Relaxed structures: Ga4N2PAs

In Ga4N2PAs, a fraction x of the Ga atoms was replaced by Al. Every composition used one cell of 8 atoms with 4 of these sites, and the atoms and the lattice relaxed.

Ga4N2PAs (I-42m), relaxed in SG4 (VASP):
{"group": "I-42m", "cell": {"a": 5.025, "c": 9.999}, "sites": [["As", "2a", 0, 0, 0], ["Ga", "8i", 0.2442, 0.2442, 0.6496], ["N", "4d", 0, 0.5, 0.25], ["P", "2b", 0, 0, 0.5]]}

Ga4N2PAs (I-42m), relaxed in r2SCAN+SOC (our DFT code):
{"group": "I-42m", "cell": {"a": 5.043, "c": 10.02}, "sites": [["As", "2a", 0, 0, 0], ["Ga", "8i", 0.2448, 0.2448, 0.6485], ["N", "4d", 0, 0.5, 0.25], ["P", "2b", 0, 0, 0.5]]}

Ga4N2PAs (I-42m), relaxed in WC (SIESTA):
{"group": "I-42m", "cell": {"a": 5.068, "c": 10.109}, "sites": [["As", "2a", 0, 0, 0], ["Ga", "8i", 0.2441, 0.2441, 0.6486], ["N", "4d", 0, 0.5, 0.25], ["P", "2b", 0, 0, 0.5]]}

AlGa3N2PAs (Cm), relaxed in r2SCAN (our DFT code):
{"group": "Cm", "cell": {"a": 7.132, "b": 7.086, "c": 6.128, "beta": 125.52}, "sites": [["Al", "2a", 0.0878, 0.5, 0.6861], ["As", "2a", 0.4926, 0.5, 0.9982], ["Ga", "2a", 0.1102, 0, 0.7102], ["Ga", "4b", 0.1491, 0.2551, 0.2975], ["N", "4b", 0.0029, 0.255, 0.506], ["P", "2a", 0.0052, 0.5, 0.9985]]}

AlGa3N2PAs (Cm), relaxed in PBEsol (our DFT code):
{"group": "Cm", "cell": {"a": 7.115, "b": 7.075, "c": 6.125, "beta": 125.45}, "sites": [["Al", "2a", 0.0863, 0.5, 0.6838], ["As", "2a", 0.4922, 0.5, 0.9983], ["Ga", "2a", 0.1101, 0, 0.7095], ["Ga", "4b", 0.1499, 0.2554, 0.299], ["N", "4b", 0.0029, 0.2541, 0.5058], ["P", "2a", 0.0057, 0.5, 0.9986]]}

AlGa3N2PAs (Cm), relaxed in r2SCAN+SOC (our DFT code):
{"group": "Cm", "cell": {"a": 7.131, "b": 7.084, "c": 6.129, "beta": 125.51}, "sites": [["Al", "2a", 0.0878, 0.5, 0.686], ["As", "2a", 0.4926, 0.5, 0.9982], ["Ga", "2a", 0.1101, 0, 0.7101], ["Ga", "4b", 0.1492, 0.2551, 0.2975], ["N", "4b", 0.0029, 0.255, 0.506], ["P", "2a", 0.0052, 0.5, 0.9985]]}

AlGa3N2PAs (Cm), relaxed in HSE06 (our DFT code):
{"group": "Cm", "cell": {"a": 7.132, "b": 7.087, "c": 6.131, "beta": 125.51}, "sites": [["Al", "2a", 0.0875, 0.5, 0.6855], ["As", "2a", 0.4923, 0.5, 0.9981], ["Ga", "2a", 0.1099, 0, 0.7096], ["Ga", "4b", 0.1496, 0.2552, 0.2985], ["N", "4b", 0.0028, 0.255, 0.5058], ["P", "2a", 0.0054, 0.5, 0.9983]]}

Al2Ga2N2PAs (Fmm2), relaxed in r2SCAN (our DFT code):
{"group": "Fmm2", "cell": {"a": 7.034, "b": 7.155, "c": 9.901}, "sites": [["Al", "8c", 0, 0.245, 0.346], ["As", "4a", 0, 0, 0.9981], ["Ga", "8d", 0.2448, 0, 0.6491], ["N", "8b", 0.25, 0.25, 0.2566], ["P", "4a", 0, 0, 0.4984]]}

Al2Ga2N2PAs (Fmm2), relaxed in PBEsol (our DFT code):
{"group": "Fmm2", "cell": {"a": 7.029, "b": 7.143, "c": 9.893}, "sites": [["Al", "8c", 0, 0.2446, 0.3452], ["As", "4a", 0, 0, 0.9982], ["Ga", "8d", 0.2445, 0, 0.6502], ["N", "8b", 0.25, 0.25, 0.2563], ["P", "4a", 0, 0, 0.4985]]}

Al2Ga2N2PAs (Fmm2), relaxed in SG4 (VASP):
{"group": "Fmm2", "cell": {"a": 7.015, "b": 7.135, "c": 9.857}, "sites": [["Al", "8c", 0, 0.2442, 0.3444], ["As", "4a", 0, 0, 0.9981], ["Ga", "8d", 0.2441, 0, 0.651], ["N", "8b", 0.25, 0.25, 0.2564], ["P", "4a", 0, 0, 0.4983]]}

Al2Ga2N2PAs (Fmm2), relaxed in r2SCAN+SOC (our DFT code):
{"group": "Fmm2", "cell": {"a": 7.033, "b": 7.154, "c": 9.903}, "sites": [["Al", "8c", 0, 0.245, 0.346], ["As", "4a", 0, 0, 0.9981], ["Ga", "8d", 0.2448, 0, 0.6492], ["N", "8b", 0.25, 0.25, 0.2565], ["P", "4a", 0, 0, 0.4984]]}

Al2Ga2N2PAs (Fmm2), relaxed in HSE06 (our DFT code):
{"group": "Fmm2", "cell": {"a": 7.04, "b": 7.151, "c": 9.894}, "sites": [["Al", "8c", 0, 0.2449, 0.3458], ["As", "4a", 0, 0, 0.9981], ["Ga", "8d", 0.2448, 0, 0.6496], ["N", "8b", 0.25, 0.25, 0.2564], ["P", "4a", 0, 0, 0.4982]]}

Al2Ga2N2PAs (Fmm2), relaxed in WC (SIESTA):
{"group": "Fmm2", "cell": {"a": 7.064, "b": 7.19, "c": 9.969}, "sites": [["Al", "8c", 0, 0.2444, 0.346], ["As", "4a", 0, 0, 0.9977], ["Ga", "8d", 0.2441, 0, 0.6496], ["N", "8b", 0.25, 0.25, 0.2566], ["P", "4a", 0, 0, 0.498]]}

Al3GaN2PAs (Cm), relaxed in r2SCAN+SOC (our DFT code):
{"group": "Cm", "cell": {"a": 7.013, "b": 7.097, "c": 6.063, "beta": 125.27}, "sites": [["Al", "2a", 0.4129, 0, 0.3154], ["Al", "4b", 0.3457, 0.245, 0.6921], ["As", "2a", 0.0061, 0, 0.9978], ["Ga", "2a", 0.39, 0.5, 0.2902], ["N", "4b", 0.0036, 0.2565, 0.5071], ["P", "2a", 0.4924, 0, 0.998]]}

Al4N2PAs (I-42m), relaxed in SG4 (VASP):
{"group": "I-42m", "cell": {"a": 4.936, "c": 9.868}, "sites": [["Al", "8i", 0.2439, 0.2439, 0.6569], ["As", "2a", 0, 0, 0], ["N", "4d", 0, 0.5, 0.25], ["P", "2b", 0, 0, 0.5]]}

Al4N2PAs (I-42m), relaxed in r2SCAN+SOC (our DFT code):
{"group": "I-42m", "cell": {"a": 4.968, "c": 9.856}, "sites": [["Al", "8i", 0.2449, 0.2449, 0.6541], ["As", "2a", 0, 0, 0], ["N", "4d", 0, 0.5, 0.25], ["P", "2b", 0, 0, 0.5]]}

Al4N2PAs (I-42m), relaxed in WC (SIESTA):
{"group": "I-42m", "cell": {"a": 4.975, "c": 9.964}, "sites": [["Al", "8i", 0.2442, 0.2442, 0.6548], ["As", "2a", 0, 0, 0], ["N", "4d", 0, 0.5, 0.25], ["P", "2b", 0, 0, 0.5]]}
